Relaxed structures: LiAlHf2O6

In LiAlHf2O6, every Li atom was replaced by Na, K or In. Each began in the structure of LiAlHf2O6, and the atoms and the lattice relaxed within its symmetry.

LiAlHf2O6 (P4/mmm), unstable to distortion according to a learned potential, relaxed in r2SCAN (VASP):
{"group": "P4/mmm", "cell": {"a": 3.988, "c": 8.044}, "sites": [["Al", "1d", 0.5, 0.5, 0.5], ["Hf", "2g", 0, 0, 0.2567], ["Li", "1c", 0.5, 0.5, 0], ["O", "1a", 0, 0, 0], ["O", "1b", 0, 0, 0.5], ["O", "4i", 0, 0.5, 0.3019]]}

LiAlHf2O6 (P4/mmm), unstable to distortion according to a learned potential, relaxed in PBEsol (VASP):
{"group": "P4/mmm", "cell": {"a": 3.981, "c": 8.055}, "sites": [["Al", "1d", 0.5, 0.5, 0.5], ["Hf", "2g", 0, 0, 0.2558], ["Li", "1c", 0.5, 0.5, 0], ["O", "1a", 0, 0, 0], ["O", "1b", 0, 0, 0.5], ["O", "4i", 0, 0.5, 0.3015]]}

NaAlHf2O6 (P4/mmm), unstable to distortion according to a learned potential, relaxed in PBEsol (VASP):
{"group": "P4/mmm", "cell": {"a": 3.997, "c": 8.05}, "sites": [["Al", "1d", 0.5, 0.5, 0.5], ["Hf", "2g", 0, 0, 0.2564], ["Na", "1c", 0.5, 0.5, 0], ["O", "1a", 0, 0, 0], ["O", "1b", 0, 0, 0.5], ["O", "4i", 0, 0.5, 0.3009]]}

KAlHf2O6 (P4/mmm), unstable to distortion according to a learned potential, relaxed in r2SCAN (VASP):
{"group": "P4/mmm", "cell": {"a": 4.035, "c": 8.031}, "sites": [["Al", "1d", 0.5, 0.5, 0.5], ["Hf", "2g", 0, 0, 0.2581], ["K", "1c", 0.5, 0.5, 0], ["O", "1a", 0, 0, 0], ["O", "1b", 0, 0, 0.5], ["O", "4i", 0, 0.5, 0.3011]]}

InAlHf2O6 (P4/mmm), unstable to distortion according to a learned potential, relaxed in PBEsol (VASP):
{"group": "P4/mmm", "cell": {"a": 4.025, "c": 8.085}, "sites": [["Al", "1d", 0.5, 0.5, 0.5], ["Hf", "2g", 0, 0, 0.2589], ["In", "1c", 0.5, 0.5, 0], ["O", "1a", 0, 0, 0], ["O", "1b", 0, 0, 0.5], ["O", "4i", 0, 0.5, 0.3024]]}

InAlHf2O6 (P4/mmm), held on the lattice of LiAlHf2O6, relaxed in r2SCAN (VASP):
{"group": "P4/mmm", "cell": {"a": 3.988, "c": 8.044}, "sites": [["Al", "1d", 0.5, 0.5, 0.5], ["Hf", "2g", 0, 0, 0.2593], ["In", "1c", 0.5, 0.5, 0], ["O", "1a", 0, 0, 0], ["O", "1b", 0, 0, 0.5], ["O", "4i", 0, 0.5, 0.3066]]}

InAlHf2O6 (P4/mmm), held on the lattice of LiAlHf2O6, relaxed in PBEsol (VASP):
{"group": "P4/mmm", "cell": {"a": 3.981, "c": 8.055}, "sites": [["Al", "1d", 0.5, 0.5, 0.5], ["Hf", "2g", 0, 0, 0.2581], ["In", "1c", 0.5, 0.5, 0], ["O", "1a", 0, 0, 0], ["O", "1b", 0, 0, 0.5], ["O", "4i", 0, 0.5, 0.3043]]}
